Crystal record: GeSb2S4 (I-4m2)

GeSb2S4 was modelled from GeSb2Te4 (I-4m2) by replacing Te by S.

We optimised the atoms and lattice with plane-wave PBE in Quantum ESPRESSO, keeping the symmetry. For comparison we relaxed it with the machine-learned potential MACE-MPA-0.

Computing times, on virtual CPUs of a shared server
Method | k-points | One run
PBE (Quantum ESPRESSO) | 6×6×6 | 3.2 min on 2 CPUs
mBJ (VASP) | 6×6×6 | not given
HSE06 (VASP) | 3×3×3 | not given
MACE-MPA-0 | n/a | under 1 s on 1 CPU
One run is the wall time to compute the 7-atom cell from scratch, at fixed geometry with those k-points, plus any analysis of its bands, orbitals and charges, which differs between methods.

A machine-learned potential finds that this structure, once disturbed, distorts and gains at least 61 meV per atom. The formation energy's elemental references include the S8 molecule.

The crystal is tetragonal (I-4m2). Its primitive cell in fractional coordinates:
a, b, c = 6.695, 6.695, 6.695 Å; α, β, γ = 131.49°, 131.49°, 71.04°
Ge 0 0 0
Sb 0.5 0.5 0
Sb 0.25 0.75 0.5
S 0.4998 0.9998 0.5
S 0.2488 0.2488 0
S 0.0002 0.5002 0.5
S 0.7512 0.7512 0

Ge has 6 S at 2.71 to 2.75 Å; Sb has 6 S at 2.72 to 2.75 Å.

Method | Formation energy (eV/atom) | Volume per atom (Å³) | Highest TO phonon at Γ (cm⁻¹)
PBE | −0.146 | 23.56 | n/a
MACE-MPA-0 | −0.138 | 23.43 | 225

It has no band gap in PBE.

At 0 K, local-orbital PBE in the program CP2K finds it unstable, with imaginary vibration at the zone centre (down to 179i cm⁻¹).